Relaxed structures: Ba6Os2N6O

In Ba6Os2N6O, a fraction x of the Os atoms was replaced by Ru. Every composition used one cell of 15 atoms with 2 of these sites, and the atoms and the lattice relaxed.

Ba6Os2N6O (R-3), spin-polarized, relaxed in r2SCAN:
{"group": "R-3", "cell": {"a": 8.087, "c": 17.305}, "sites": [["Ba", "18f", 0.0147, 0.4317, 0.7482], ["N", "18f", 0.0058, 0.2276, 0.2486], ["O", "3a", 0, 0, 0], ["Os", "6c", 0, 0, 0.2492]]}

Ba6Os2N6O (R-3), spin-polarized, relaxed in r2SCAN+D3(BJ):
{"group": "R-3", "cell": {"a": 8.058, "c": 17.18}, "sites": [["Ba", "18f", 0.0141, 0.4318, 0.7483], ["N", "18f", 0.0061, 0.2284, 0.2487], ["O", "3a", 0, 0, 0], ["Os", "6c", 0, 0, 0.2495]]}

Ba6Os2N6O (R-3), spin-polarized, relaxed in HSE06 (doubtful: the cells may be in different spin or electronic states, so their differences needn't come from the stated change):
{"group": "R-3", "cell": {"a": 8.061, "c": 17.343}, "sites": [["Ba", "18f", 0.0153, 0.4321, 0.7482], ["N", "18f", 0.0061, 0.2273, 0.2484], ["O", "3a", 0, 0, 0], ["Os", "6c", 0, 0, 0.2488]]}

Ba6RuOsN6O (R3), spin-polarized, relaxed in PBEsol:
{"group": "R3", "cell": {"a": 7.985, "c": 16.932}, "sites": [["Ba", "9b", 0.0149, 0.4331, 0.7482], ["Ba", "9b", 0.0971, 0.7488, 0.5853], ["N", "9b", 0.007, 0.2308, 0.2486], ["N", "9b", 0.1107, 0.6737, 0.4179], ["O", "3a", 0, 0, 0.0002], ["Os", "3a", 0, 0, 0.75], ["Ru", "3a", 0, 0, 0.2497]]}

Ba6Ru2N6O (R-3), spin-polarized, relaxed in PBEsol:
{"group": "R-3", "cell": {"a": 7.977, "c": 16.924}, "sites": [["Ba", "18f", 0.0157, 0.4294, 0.7481], ["N", "18f", 0.0078, 0.2304, 0.2481], ["O", "3a", 0, 0, 0], ["Ru", "6c", 0, 0, 0.2497]]}

Ba6Ru2N6O (R-3), spin-polarized, relaxed in r2SCAN+D3(BJ):
{"group": "R-3", "cell": {"a": 8.041, "c": 17.097}, "sites": [["Ba", "18f", 0.015, 0.429, 0.7485], ["N", "18f", 0.0067, 0.2284, 0.2483], ["O", "3a", 0, 0, 0], ["Ru", "6c", 0, 0, 0.2497]]}

Ba6Ru2N6O (R-3), spin-polarized, relaxed in HSE06 (doubtful):
{"group": "R-3", "cell": {"a": 7.997, "c": 17.379}, "sites": [["Ba", "18f", 0.0208, 0.4289, 0.7479], ["N", "18f", 0.0155, 0.2354, 0.245], ["O", "3a", 0, 0, 0], ["Ru", "6c", 0, 0, 0.2467]]}

Ba6Ru2N6O (R-3), spin-polarized, relaxed in HISS (doubtful):
{"group": "R-3", "cell": {"a": 7.991, "c": 17.278}, "sites": [["Ba", "18f", 0.0209, 0.4285, 0.7479], ["N", "18f", 0.0155, 0.2346, 0.245], ["O", "3a", 0, 0, 0], ["Ru", "6c", 0, 0, 0.2471]]}
